Relaxed structures: WReS3Te

In WReS3Te, one S atom in 12 (site 3 of 3) was replaced by Cl or Se. All runs used one cell of 24 atoms, in which the atoms and the lattice relaxed.

Cl substituting for S (site 3 of 3) in WReS3Te (P21/m), 1 in 12, relaxed in r2SCAN+rVV10:
24
Lattice="0 -6.4063 0 5.6038 -3.2032 0.0915 0.219 3.2032 13.3368" pbc="T T T"
Te 0.667 -4.004 1.656
Te 0.666 -0.801 1.662
S 3.446 -5.603 2.026
S 3.446 -2.405 2.026
W 2.614 -4.004 3.615
W 2.614 -0.801 3.613
Re 5.144 -5.601 3.661
Re 5.144 -2.407 3.661
S 0.591 -4.004 4.992
S 0.599 -0.801 4.998
S 3.377 -5.607 5.234
S 3.377 -2.401 5.234
S 2.357 -4.004 8.134
S 5.118 -5.557 8.344
S 5.118 -2.451 8.344
S 2.468 -0.801 8.307
Re 0.522 -4.004 9.559
Re 0.562 -0.801 9.722
W 3.219 -5.453 9.848
W 3.219 -2.555 9.848
S 2.376 -0.801 11.309
Te 5.271 -5.671 11.688
Te 5.271 -2.337 11.688
Cl 2.691 -4.004 11.972

Cl substituting for S (site 3 of 3) in WReS3Te (P21/m), 1 in 12, relaxed in rVV10:
24
Lattice="0 -6.5046 0 5.6779 -3.2523 0.1002 0.2423 3.2523 13.3581" pbc="T T T"
Te 0.694 -4.065 1.623
Te 0.691 -0.813 1.632
S 3.508 -5.689 2.024
S 3.508 -2.442 2.024
W 2.658 -4.065 3.632
W 2.658 -0.813 3.63
Re 5.232 -5.686 3.686
Re 5.232 -2.445 3.686
S 0.611 -4.065 5.029
S 0.62 -0.813 5.037
S 3.429 -5.693 5.274
S 3.429 -2.438 5.274
S 2.401 -4.065 8.121
S 5.197 -5.641 8.336
S 5.197 -2.49 8.336
S 2.515 -0.813 8.286
Re 0.538 -4.065 9.569
Re 0.586 -0.813 9.723
W 3.263 -5.548 9.856
W 3.263 -2.583 9.856
S 2.413 -0.813 11.348
Te 5.338 -5.755 11.741
Te 5.338 -2.376 11.741
Cl 2.723 -4.065 12.033

Se substituting for S (site 3 of 3) in WReS3Te (P21/m), 1 in 12, relaxed in r2SCAN+rVV10:
24
Lattice="0 -6.4168 0 5.6883 -3.2084 0.0428 0.1105 3.2084 13.2081" pbc="T T T"
Te 0.635 -4.01 1.644
Te 0.627 -0.802 1.657
S 3.456 -5.617 1.959
S 3.456 -2.404 1.959
Re 5.171 -5.621 3.577
W 2.637 -4.01 3.552
Re 5.171 -2.4 3.577
W 2.637 -0.802 3.554
S 0.594 -4.01 4.932
S 0.587 -0.802 4.927
S 3.416 -5.614 5.166
S 3.416 -2.407 5.166
S 2.39 -0.802 8.027
S 2.367 -4.01 8.13
S 5.21 -5.587 8.302
S 5.21 -2.434 8.302
W 3.172 -5.67 9.68
Re 0.555 -4.01 9.654
W 3.172 -2.351 9.68
Re 0.678 -0.802 9.664
S 2.356 -0.802 11.315
Se 2.336 -4.01 11.409
Te 5.169 -5.602 11.588
Te 5.169 -2.419 11.588

Se substituting for S (site 3 of 3) in WReS3Te (P21/m), 1 in 12, relaxed in rVV10:
24
Lattice="0 -6.5162 0 5.7673 -3.2581 0.0586 0.1486 3.2581 13.235" pbc="T T T"
Te 0.688 -4.073 1.615
Te 0.677 -0.815 1.634
S 3.543 -5.704 1.963
S 3.543 -2.441 1.963
Re 5.28 -5.71 3.611
W 2.707 -4.073 3.575
Re 5.28 -2.435 3.611
W 2.706 -0.815 3.578
S 0.634 -4.073 4.972
S 0.626 -0.815 4.965
S 3.489 -5.701 5.215
S 3.489 -2.445 5.215
S 2.429 -0.815 8.025
S 2.412 -4.073 8.116
S 5.287 -5.679 8.304
S 5.287 -2.466 8.304
W 3.219 -5.751 9.698
Re 0.574 -4.073 9.662
W 3.219 -2.394 9.698
Re 0.677 -0.815 9.672
S 2.384 -0.815 11.346
Se 2.37 -4.073 11.468
Te 5.234 -5.692 11.657
Te 5.234 -2.454 11.657
